Relaxed structures: Sn2GePb5

Biaxial strain was applied to Sn2GePb5 in the (001) plane. Positive strain is tensile. Indices refer to the conventional cell of the ordered crystal (Pm). The atoms and the rest of the lattice relaxed, so that the only stress is the imposed one.

Sn2GePb5 (Pm), relaxed in HSE03:
{"group": "Pm", "cell": {"a": 8.232, "b": 4.726, "c": 8.267, "beta": 109.55}, "sites": [["Ge", "1a", 0.1234, 0, 0.3727], ["Pb", "1a", 0.2401, 0, 0.7271], ["Pb", "1a", 0.625, 0, 0.8719], ["Pb", "1a", 0.7636, 0, 0.2583], ["Pb", "1b", 0.1236, 0.5, 0.8785], ["Pb", "1b", 0.2459, 0.5, 0.2658], ["Sn", "1b", 0.628, 0.5, 0.3807], ["Sn", "1b", 0.7504, 0.5, 0.7448]]}

Sn2GePb5 (Pm), relaxed in HSE06:
{"group": "Pm", "cell": {"a": 8.211, "b": 4.717, "c": 8.245, "beta": 109.58}, "sites": [["Ge", "1a", 0.1234, 0, 0.3727], ["Pb", "1a", 0.24, 0, 0.7274], ["Pb", "1a", 0.6249, 0, 0.8718], ["Pb", "1a", 0.7634, 0, 0.258], ["Pb", "1b", 0.1238, 0.5, 0.8787], ["Pb", "1b", 0.246, 0.5, 0.2658], ["Sn", "1b", 0.6281, 0.5, 0.3806], ["Sn", "1b", 0.7505, 0.5, 0.745]]}

Sn2GePb5 (Pm), +1.5% biaxial strain in the (001) plane, relaxed in PBEsol:
{"group": "Pm", "cell": {"a": 8.156, "b": 4.766, "c": 8.295, "beta": 109.94}, "sites": [["Ge", "1a", 0.3731, 0, 0.1241], ["Pb", "1a", 0.2612, 0, 0.7657], ["Pb", "1a", 0.7316, 0, 0.2427], ["Pb", "1a", 0.8705, 0, 0.6262], ["Pb", "1b", 0.2665, 0.5, 0.2447], ["Pb", "1b", 0.8747, 0.5, 0.1212], ["Sn", "1b", 0.377, 0.5, 0.6259], ["Sn", "1b", 0.7454, 0.5, 0.7496]]}

Sn2GePb5 (Pm), +1.5% biaxial strain in the (001) plane, relaxed in r2SCAN:
{"group": "Pm", "cell": {"a": 8.198, "b": 4.798, "c": 8.338, "beta": 109.92}, "sites": [["Ge", "1a", 0.3737, 0, 0.1245], ["Pb", "1a", 0.2619, 0, 0.7659], ["Pb", "1a", 0.732, 0, 0.2433], ["Pb", "1a", 0.8713, 0, 0.6271], ["Pb", "1b", 0.2651, 0.5, 0.244], ["Pb", "1b", 0.8734, 0.5, 0.1205], ["Sn", "1b", 0.3773, 0.5, 0.6258], ["Sn", "1b", 0.7452, 0.5, 0.7491]]}

Sn2GePb5 (Pm), +1.5% biaxial strain in the (001) plane, relaxed in HSE03:
{"group": "Pm", "cell": {"a": 8.219, "b": 4.798, "c": 8.352, "beta": 109.96}, "sites": [["Ge", "1a", 0.3732, 0, 0.1244], ["Pb", "1a", 0.2619, 0, 0.7658], ["Pb", "1a", 0.7311, 0, 0.2428], ["Pb", "1a", 0.8717, 0, 0.6265], ["Pb", "1b", 0.2651, 0.5, 0.2446], ["Pb", "1b", 0.8742, 0.5, 0.1207], ["Sn", "1b", 0.3775, 0.5, 0.6259], ["Sn", "1b", 0.7452, 0.5, 0.7493]]}

Sn2GePb5 (Pm), +1.5% biaxial strain in the (001) plane, relaxed in HSE06:
{"group": "Pm", "cell": {"a": 8.197, "b": 4.789, "c": 8.331, "beta": 109.96}, "sites": [["Ge", "1a", 0.3731, 0, 0.1244], ["Pb", "1a", 0.2618, 0, 0.7656], ["Pb", "1a", 0.7314, 0, 0.2428], ["Pb", "1a", 0.8717, 0, 0.6265], ["Pb", "1b", 0.265, 0.5, 0.2446], ["Pb", "1b", 0.8742, 0.5, 0.1209], ["Sn", "1b", 0.3774, 0.5, 0.6259], ["Sn", "1b", 0.7454, 0.5, 0.7493]]}

Sn2GePb5 (Pm), +3% biaxial strain in the (001) plane, relaxed in PBEsol:
{"group": "Pm", "cell": {"a": 8.082, "b": 4.836, "c": 8.418, "beta": 110.56}, "sites": [["Ge", "1a", 0.3714, 0, 0.1248], ["Pb", "1a", 0.2663, 0, 0.7684], ["Pb", "1a", 0.7353, 0, 0.2445], ["Pb", "1a", 0.8697, 0, 0.6267], ["Pb", "1b", 0.2673, 0.5, 0.2444], ["Pb", "1b", 0.8697, 0.5, 0.1184], ["Sn", "1b", 0.3732, 0.5, 0.6241], ["Sn", "1b", 0.7471, 0.5, 0.7486]]}

Sn2GePb5 (Pm), +3% biaxial strain in the (001) plane, relaxed in r2SCAN:
{"group": "Pm", "cell": {"a": 8.144, "b": 4.869, "c": 8.461, "beta": 110.44}, "sites": [["Ge", "1a", 0.373, 0, 0.1249], ["Pb", "1a", 0.2651, 0, 0.7676], ["Pb", "1a", 0.7354, 0, 0.2448], ["Pb", "1a", 0.8698, 0, 0.6275], ["Pb", "1b", 0.2659, 0.5, 0.2438], ["Pb", "1b", 0.8697, 0.5, 0.1183], ["Sn", "1b", 0.3744, 0.5, 0.6246], ["Sn", "1b", 0.7465, 0.5, 0.7487]]}

Sn2GePb5 (Pm), +3% biaxial strain in the (001) plane, relaxed in HSE03:
{"group": "Pm", "cell": {"a": 8.174, "b": 4.869, "c": 8.476, "beta": 110.4}, "sites": [["Ge", "1a", 0.3732, 0, 0.1246], ["Pb", "1a", 0.2644, 0, 0.7671], ["Pb", "1a", 0.7346, 0, 0.2447], ["Pb", "1a", 0.8703, 0, 0.6271], ["Pb", "1b", 0.2654, 0.5, 0.244], ["Pb", "1b", 0.8707, 0.5, 0.1186], ["Sn", "1b", 0.3751, 0.5, 0.6247], ["Sn", "1b", 0.7464, 0.5, 0.7491]]}

Sn2GePb5 (Pm), +3% biaxial strain in the (001) plane, relaxed in HSE06:
{"group": "Pm", "cell": {"a": 8.15, "b": 4.859, "c": 8.454, "beta": 110.39}, "sites": [["Ge", "1a", 0.3731, 0, 0.1246], ["Pb", "1a", 0.2643, 0, 0.7669], ["Pb", "1a", 0.7349, 0, 0.2448], ["Pb", "1a", 0.8703, 0, 0.6271], ["Pb", "1b", 0.2653, 0.5, 0.244], ["Pb", "1b", 0.8706, 0.5, 0.1188], ["Sn", "1b", 0.3749, 0.5, 0.6246], ["Sn", "1b", 0.7466, 0.5, 0.7492]]}

Sn2GePb5 (Pm), +4.5% biaxial strain in the (001) plane, relaxed in PBEsol:
{"group": "Pm", "cell": {"a": 8.011, "b": 4.907, "c": 8.54, "beta": 111.0}, "sites": [["Ge", "1a", 0.3689, 0, 0.124], ["Pb", "1a", 0.2693, 0, 0.7699], ["Pb", "1a", 0.7374, 0, 0.2448], ["Pb", "1a", 0.8671, 0, 0.6257], ["Pb", "1b", 0.27, 0.5, 0.2456], ["Pb", "1b", 0.8673, 0.5, 0.117], ["Sn", "1b", 0.3704, 0.5, 0.6236], ["Sn", "1b", 0.7495, 0.5, 0.7494]]}

Sn2GePb5 (Pm), +4.5% biaxial strain in the (001) plane, relaxed in r2SCAN:
{"group": "Pm", "cell": {"a": 8.08, "b": 4.94, "c": 8.584, "beta": 110.94}, "sites": [["Ge", "1a", 0.3709, 0, 0.1244], ["Pb", "1a", 0.2683, 0, 0.7692], ["Pb", "1a", 0.7377, 0, 0.2452], ["Pb", "1a", 0.8677, 0, 0.6268], ["Pb", "1b", 0.2682, 0.5, 0.2445], ["Pb", "1b", 0.8669, 0.5, 0.1167], ["Sn", "1b", 0.3717, 0.5, 0.624], ["Sn", "1b", 0.7487, 0.5, 0.7492]]}

Sn2GePb5 (Pm), +4.5% biaxial strain in the (001) plane, relaxed in HSE03:
{"group": "Pm", "cell": {"a": 8.129, "b": 4.94, "c": 8.599, "beta": 110.88}, "sites": [["Ge", "1a", 0.373, 0, 0.1248], ["Pb", "1a", 0.2669, 0, 0.7683], ["Pb", "1a", 0.7379, 0, 0.246], ["Pb", "1a", 0.8686, 0, 0.6274], ["Pb", "1b", 0.2658, 0.5, 0.2436], ["Pb", "1b", 0.867, 0.5, 0.1168], ["Sn", "1b", 0.3727, 0.5, 0.6239], ["Sn", "1b", 0.7479, 0.5, 0.7491]]}

Sn2GePb5 (Pm), +4.5% biaxial strain in the (001) plane, relaxed in HSE06:
{"group": "Pm", "cell": {"a": 8.106, "b": 4.93, "c": 8.577, "beta": 110.88}, "sites": [["Ge", "1a", 0.373, 0, 0.1249], ["Pb", "1a", 0.2669, 0, 0.7681], ["Pb", "1a", 0.7383, 0, 0.2461], ["Pb", "1a", 0.8686, 0, 0.6275], ["Pb", "1b", 0.2656, 0.5, 0.2435], ["Pb", "1b", 0.8669, 0.5, 0.1169], ["Sn", "1b", 0.3726, 0.5, 0.6238], ["Sn", "1b", 0.7481, 0.5, 0.7491]]}

Sn2GePb5 (Pm), +4.5% biaxial strain in the (001) plane, other dimensions held, relaxed in PBEsol:
{"group": "Pm", "cell": {"a": 8.261, "b": 4.907, "c": 8.54, "beta": 110.2}, "sites": [["Ge", "1a", 0.3729, 0, 0.124], ["Pb", "1a", 0.2644, 0, 0.7671], ["Pb", "1a", 0.7333, 0, 0.2437], ["Pb", "1a", 0.8696, 0, 0.6269], ["Pb", "1b", 0.2664, 0.5, 0.2446], ["Pb", "1b", 0.8705, 0.5, 0.1186], ["Sn", "1b", 0.3765, 0.5, 0.6259], ["Sn", "1b", 0.7464, 0.5, 0.7492]]}

Sn2GePb5 (Pm), +4.5% biaxial strain in the (001) plane, other dimensions held, relaxed in r2SCAN:
{"group": "Pm", "cell": {"a": 8.296, "b": 4.94, "c": 8.584, "beta": 110.23}, "sites": [["Ge", "1a", 0.3739, 0, 0.1242], ["Pb", "1a", 0.2641, 0, 0.7669], ["Pb", "1a", 0.7338, 0, 0.2438], ["Pb", "1a", 0.8695, 0, 0.6274], ["Pb", "1b", 0.2657, 0.5, 0.2441], ["Pb", "1b", 0.8701, 0.5, 0.1183], ["Sn", "1b", 0.3769, 0.5, 0.6261], ["Sn", "1b", 0.7461, 0.5, 0.7492]]}

Sn2GePb5 (Pm), +4.5% biaxial strain in the (001) plane, other dimensions held, relaxed in HSE03:
{"group": "Pm", "cell": {"a": 8.308, "b": 4.94, "c": 8.599, "beta": 110.33}, "sites": [["Ge", "1a", 0.374, 0, 0.1243], ["Pb", "1a", 0.2638, 0, 0.7667], ["Pb", "1a", 0.7336, 0, 0.2439], ["Pb", "1a", 0.8698, 0, 0.6272], ["Pb", "1b", 0.2652, 0.5, 0.2442], ["Pb", "1b", 0.8706, 0.5, 0.1184], ["Sn", "1b", 0.3768, 0.5, 0.626], ["Sn", "1b", 0.7461, 0.5, 0.7493]]}

Sn2GePb5 (Pm), +4.5% biaxial strain in the (001) plane, other dimensions held, relaxed in HSE06:
{"group": "Pm", "cell": {"a": 8.286, "b": 4.93, "c": 8.577, "beta": 110.36}, "sites": [["Ge", "1a", 0.3739, 0, 0.1243], ["Pb", "1a", 0.2637, 0, 0.7665], ["Pb", "1a", 0.7337, 0, 0.244], ["Pb", "1a", 0.8699, 0, 0.6272], ["Pb", "1b", 0.2651, 0.5, 0.2442], ["Pb", "1b", 0.8707, 0.5, 0.1185], ["Sn", "1b", 0.3767, 0.5, 0.6259], ["Sn", "1b", 0.7463, 0.5, 0.7494]]}
